Relaxed structures: InGaSe2

A uniaxial stress strained a sheet of InGaSe2 along a shortest lattice vector. Positive strain is tensile. The atoms and the rest of the lattice relaxed, so that the only stress is the imposed one.

A sheet of InGaSe2, +0.8% uniaxial strain along a shortest lattice vector, relaxed in PBE (GPAW):
4
Lattice="3.97 0 0 -1.985 3.4037 0 0 0 18.1123" pbc="T T F"
Se 0 2.273 6.504
In 1.985 3.399 7.844
Ga 1.985 3.402 10.489
Se 0 2.272 11.618

A sheet of InGaSe2, +1.6% uniaxial strain along a shortest lattice vector, relaxed in PBE (GPAW):
4
Lattice="4.0015 0 0 -2.0007 3.3967 0 0 0 18.1123" pbc="T T F"
Se 0 2.273 6.51
In 2.001 3.386 7.843
Ga 2.001 3.393 10.489
Se 0 2.27 11.613

A sheet of InGaSe2, +3.2% uniaxial strain along a shortest lattice vector, relaxed in PBE (GPAW):
4
Lattice="4.0645 0 0 -2.0322 3.3826 0 0 0 18.1123" pbc="T T F"
Se 0 2.271 6.522
In 2.032 3.362 7.842
Ga 2.032 3.375 10.489
Se 0 2.267 11.602

A sheet of InGaSe2, +3.2% uniaxial strain along a shortest lattice vector, other dimensions held, relaxed in PBE (GPAW):
4
Lattice="4.0645 0 0 -2.0322 3.4108 0 0 0 18.1123" pbc="T T F"
Se 0 2.286 6.53
In 2.032 3.395 7.841
Ga 2.032 3.405 10.489
Se 0 2.283 11.595
